Relaxed structures: Mg2Sc3Ag

The amount of Li in Mg2Sc3Ag was varied, by putting it in place of one Ag atom in cells of 54 and 24 atoms. In each cell the atoms and the lattice relaxed.

Mg2Sc3Ag (P4/mmm), relaxed in r2SCAN+rVV10:
{"group": "P4/mmm", "cell": {"a": 3.512, "c": 10.627}, "sites": [["Ag", "1d", 0.5, 0.5, 0.5], ["Mg", "2h", 0.5, 0.5, 0.171], ["Sc", "1a", 0, 0, 0], ["Sc", "2g", 0, 0, 0.3475]]}

Mg2Sc3Ag (P4/mmm), relaxed in HSE12s:
{"group": "P4/mmm", "cell": {"a": 3.536, "c": 10.703}, "sites": [["Ag", "1d", 0.5, 0.5, 0.5], ["Mg", "2h", 0.5, 0.5, 0.1699], ["Sc", "1a", 0, 0, 0], ["Sc", "2g", 0, 0, 0.3452]]}

Li substituting for Ag in Mg2Sc3Ag (P4/mmm), 11.1% Li, relaxed in r2SCAN:
{"group": "P4/mmm", "cell": {"a": 10.544, "c": 10.739}, "sites": [["Ag", "4k", 0.3351, 0.3351, 0.5], ["Ag", "4m", 0, 0.3239, 0.5], ["Li", "1b", 0, 0, 0.5], ["Mg", "2g", 0, 0, 0.1724], ["Mg", "8r", 0.334, 0.334, 0.1705], ["Mg", "8s", 0, 0.3338, 0.17], ["Sc", "1c", 0.5, 0.5, 0], ["Sc", "2h", 0.5, 0.5, 0.3481], ["Sc", "4j", 0.167, 0.167, 0], ["Sc", "4n", 0.1668, 0.5, 0], ["Sc", "8r", 0.1687, 0.1687, 0.3467], ["Sc", "8t", 0.1651, 0.5, 0.3492]]}

Li substituting for Ag in Mg2Sc3Ag (P4/mmm), 11.1% Li, relaxed in PBEsol:
{"group": "P4/mmm", "cell": {"a": 10.457, "c": 10.59}, "sites": [["Ag", "4k", 0.3348, 0.3348, 0.5], ["Ag", "4m", 0, 0.3251, 0.5], ["Li", "1b", 0, 0, 0.5], ["Mg", "2g", 0, 0, 0.1725], ["Mg", "8r", 0.334, 0.334, 0.1707], ["Mg", "8s", 0, 0.3337, 0.1702], ["Sc", "1c", 0.5, 0.5, 0], ["Sc", "2h", 0.5, 0.5, 0.3476], ["Sc", "4j", 0.1671, 0.1671, 0], ["Sc", "4n", 0.1669, 0.5, 0], ["Sc", "8r", 0.1685, 0.1685, 0.3462], ["Sc", "8t", 0.1652, 0.5, 0.3485]]}

Li substituting for Ag in Mg2Sc3Ag (P4/mmm), 11.1% Li, relaxed in r2SCAN+rVV10:
{"group": "P4/mmm", "cell": {"a": 10.514, "c": 10.706}, "sites": [["Ag", "4k", 0.3351, 0.3351, 0.5], ["Ag", "4m", 0, 0.3244, 0.5], ["Li", "1b", 0, 0, 0.5], ["Mg", "2g", 0, 0, 0.1726], ["Mg", "8r", 0.334, 0.334, 0.1707], ["Mg", "8s", 0, 0.3338, 0.1702], ["Sc", "1c", 0.5, 0.5, 0], ["Sc", "2h", 0.5, 0.5, 0.3482], ["Sc", "4j", 0.1671, 0.1671, 0], ["Sc", "4n", 0.1668, 0.5, 0], ["Sc", "8r", 0.1687, 0.1687, 0.3469], ["Sc", "8t", 0.1651, 0.5, 0.3493]]}

Li substituting for Ag in Mg2Sc3Ag (P4/mmm), 11.1% Li, relaxed in HSE06:
{"group": "P4/mmm", "cell": {"a": 10.559, "c": 10.774}, "sites": [["Ag", "4k", 0.3347, 0.3347, 0.5], ["Ag", "4m", 0, 0.3248, 0.5], ["Li", "1b", 0, 0, 0.5], ["Mg", "2g", 0, 0, 0.1716], ["Mg", "8r", 0.3338, 0.3338, 0.1702], ["Mg", "8s", 0, 0.3338, 0.1695], ["Sc", "1c", 0.5, 0.5, 0], ["Sc", "2h", 0.5, 0.5, 0.3479], ["Sc", "4j", 0.1672, 0.1672, 0], ["Sc", "4n", 0.1668, 0.5, 0], ["Sc", "8r", 0.1682, 0.1682, 0.3466], ["Sc", "8t", 0.1653, 0.5, 0.3486]]}

Li substituting for Ag in Mg2Sc3Ag (P4/mmm), 11.1% Li, relaxed in HSE12s:
{"group": "P4/mmm", "cell": {"a": 10.574, "c": 10.806}, "sites": [["Ag", "4k", 0.3346, 0.3346, 0.5], ["Ag", "4m", 0, 0.3251, 0.5], ["Li", "1b", 0, 0, 0.5], ["Mg", "2g", 0, 0, 0.1716], ["Mg", "8r", 0.3338, 0.3338, 0.1701], ["Mg", "8s", 0, 0.3338, 0.1695], ["Sc", "1c", 0.5, 0.5, 0], ["Sc", "2h", 0.5, 0.5, 0.3475], ["Sc", "4j", 0.167, 0.167, 0], ["Sc", "4n", 0.1669, 0.5, 0], ["Sc", "8r", 0.168, 0.168, 0.3463], ["Sc", "8t", 0.1654, 0.5, 0.3483]]}

Li substituting for Ag in Mg2Sc3Ag (P4/mmm), 25% Li, relaxed in r2SCAN:
{"group": "I4/mmm", "cell": {"a": 7.032, "c": 21.476}, "sites": [["Ag", "2a", 0, 0, 0], ["Ag", "4c", 0, 0.5, 0], ["Li", "2b", 0, 0, 0.5], ["Mg", "4e", 0, 0, 0.1653], ["Mg", "4e", 0, 0, 0.3364], ["Mg", "8g", 0, 0.5, 0.165], ["Sc", "8f", 0.25, 0.25, 0.25], ["Sc", "16m", 0.2482, 0.2482, 0.0768]]}

Li substituting for Ag in Mg2Sc3Ag (P4/mmm), 25% Li, relaxed in PBEsol:
{"group": "I4/mmm", "cell": {"a": 6.962, "c": 21.271}, "sites": [["Ag", "2a", 0, 0, 0], ["Ag", "4c", 0, 0.5, 0], ["Li", "2b", 0, 0, 0.5], ["Mg", "4e", 0, 0, 0.1652], ["Mg", "4e", 0, 0, 0.3366], ["Mg", "8g", 0, 0.5, 0.1648], ["Sc", "8f", 0.25, 0.25, 0.25], ["Sc", "16m", 0.2482, 0.2482, 0.0767]]}

Li substituting for Ag in Mg2Sc3Ag (P4/mmm), 25% Li, relaxed in r2SCAN+rVV10:
{"group": "I4/mmm", "cell": {"a": 7.012, "c": 21.416}, "sites": [["Ag", "2a", 0, 0, 0], ["Ag", "4c", 0, 0.5, 0], ["Li", "2b", 0, 0, 0.5], ["Mg", "4e", 0, 0, 0.1652], ["Mg", "4e", 0, 0, 0.3365], ["Mg", "8g", 0, 0.5, 0.1649], ["Sc", "8f", 0.25, 0.25, 0.25], ["Sc", "16m", 0.2483, 0.2483, 0.0767]]}

Li substituting for Ag in Mg2Sc3Ag (P4/mmm), 25% Li, relaxed in HSE06:
{"group": "I4/mmm", "cell": {"a": 7.037, "c": 21.54}, "sites": [["Ag", "2a", 0, 0, 0], ["Ag", "4c", 0, 0.5, 0], ["Li", "2b", 0, 0, 0.5], ["Mg", "4e", 0, 0, 0.1651], ["Mg", "4e", 0, 0, 0.3361], ["Mg", "8g", 0, 0.5, 0.1653], ["Sc", "8f", 0.25, 0.25, 0.25], ["Sc", "16m", 0.2494, 0.2494, 0.0773]]}

Li substituting for Ag in Mg2Sc3Ag (P4/mmm), 25% Li, relaxed in HSE12s:
{"group": "I4/mmm", "cell": {"a": 7.054, "c": 21.562}, "sites": [["Ag", "2a", 0, 0, 0], ["Ag", "4c", 0, 0.5, 0], ["Li", "2b", 0, 0, 0.5], ["Mg", "4e", 0, 0, 0.1652], ["Mg", "4e", 0, 0, 0.3359], ["Mg", "8g", 0, 0.5, 0.1654], ["Sc", "8f", 0.25, 0.25, 0.25], ["Sc", "16m", 0.2494, 0.2494, 0.0774]]}
